Relaxed structures: Co2PtNi8

In Co2PtNi8, every Ni atom was replaced by Fe, Cu or Pd. Each began in the structure of Co2PtNi8, and the atoms and the lattice relaxed within its symmetry.

Co2PtNi8 (C2/m), spin-polarized, relaxed in r2SCAN (VASP):
{"group": "C2/m", "cell": {"a": 12.823, "b": 3.51, "c": 5.587, "beta": 104.8}, "sites": [["Co", "4i", 0.2279, 0.5, 0.631], ["Ni", "4i", 0.0496, 0.5, 0.7186], ["Ni", "4i", 0.0928, 0, 0.4585], ["Ni", "4i", 0.1411, 0.5, 0.1903], ["Ni", "4i", 0.1848, 0, 0.9084], ["Pt", "2a", 0, 0, 0]]}

Co2PtFe8 (C2/m), spin-polarized, relaxed in PBEsol (VASP):
{"group": "C2/m", "cell": {"a": 11.765, "b": 4.025, "c": 6.205, "beta": 119.92}, "sites": [["Co", "4i", 0.2272, 0.5, 0.6362], ["Fe", "4i", 0.0459, 0.5, 0.7266], ["Fe", "4i", 0.0924, 0, 0.4658], ["Fe", "4i", 0.1447, 0.5, 0.1954], ["Fe", "4i", 0.1859, 0, 0.9084], ["Pt", "2a", 0, 0, 0]]}

Co2PtCu8 (C2/m), spin-polarized, relaxed in PBEsol (VASP):
{"group": "C2/m", "cell": {"a": 13.092, "b": 3.571, "c": 5.625, "beta": 103.91}, "sites": [["Co", "4i", 0.2314, 0.5, 0.6208], ["Cu", "4i", 0.0502, 0.5, 0.7205], ["Cu", "4i", 0.092, 0, 0.4606], ["Cu", "4i", 0.139, 0.5, 0.1859], ["Cu", "4i", 0.1853, 0, 0.9084], ["Pt", "2a", 0, 0, 0]]}

Co2PtPd8 (C2/m), held on the lattice of Co2PtNi8, spin-polarized, relaxed in r2SCAN (VASP):
{"group": "C2/m", "cell": {"a": 12.822, "b": 3.511, "c": 5.587, "beta": 104.8}, "sites": [["Co", "4i", 0.2288, 0.5, 0.6299], ["Pd", "4i", 0.0488, 0.5, 0.7273], ["Pd", "4i", 0.0971, 0, 0.4623], ["Pd", "4i", 0.1423, 0.5, 0.1981], ["Pd", "4i", 0.1845, 0, 0.9128], ["Pt", "2a", 0, 0, 0]]}
